Relaxed structures: GaSb

In GaSb, every Ga atom was replaced by Al or In. Each began in the structure of GaSb, and the atoms and the lattice relaxed within its symmetry.

GaSb (P63mc), relaxed in WC (SIESTA):
{"group": "P6_3mc", "cell": {"a": 4.335, "c": 7.138}, "sites": [["Ga", "2b", "1/3", "2/3", 0.0004], ["Sb", "2b", "1/3", "2/3", 0.3745]]}

AlSb (P63mc), relaxed in WC (SIESTA):
{"group": "P6_3mc", "cell": {"a": 4.36, "c": 7.173}, "sites": [["Al", "2b", "1/3", "2/3", 0.0003], ["Sb", "2b", "1/3", "2/3", 0.3746]]}

InSb (P63mc), relaxed in WC (SIESTA):
{"group": "P6_3mc", "cell": {"a": 4.615, "c": 7.593}, "sites": [["In", "2b", "1/3", "2/3", 0.0005], ["Sb", "2b", "1/3", "2/3", 0.3744]]}

InSb (P63mc), held on the lattice of GaSb, relaxed in PBE (VASP):
{"group": "P6_3mc", "cell": {"a": 4.381, "c": 7.22}, "sites": [["In", "2b", "1/3", "2/3", 0.0009], ["Sb", "2b", "1/3", "2/3", 0.374]]}

InSb (P63mc), held on the lattice of GaSb, relaxed in PBEsol (GPAW):
{"group": "P6_3mc", "cell": {"a": 4.31, "c": 7.098}, "sites": [["In", "2b", "1/3", "2/3", 0.0009], ["Sb", "2b", "1/3", "2/3", 0.374]]}

InSb (P63mc), held on the lattice of GaSb, relaxed in r2SCAN (VASP):
{"group": "P6_3mc", "cell": {"a": 4.321, "c": 7.133}, "sites": [["In", "2b", "1/3", "2/3", 0.0012], ["Sb", "2b", "1/3", "2/3", 0.3737]]}

InSb (P63mc), held on the lattice of GaSb, relaxed in WC (SIESTA):
{"group": "P6_3mc", "cell": {"a": 4.335, "c": 7.138}, "sites": [["In", "2b", "1/3", "2/3", 0.0008], ["Sb", "2b", "1/3", "2/3", 0.3741]]}
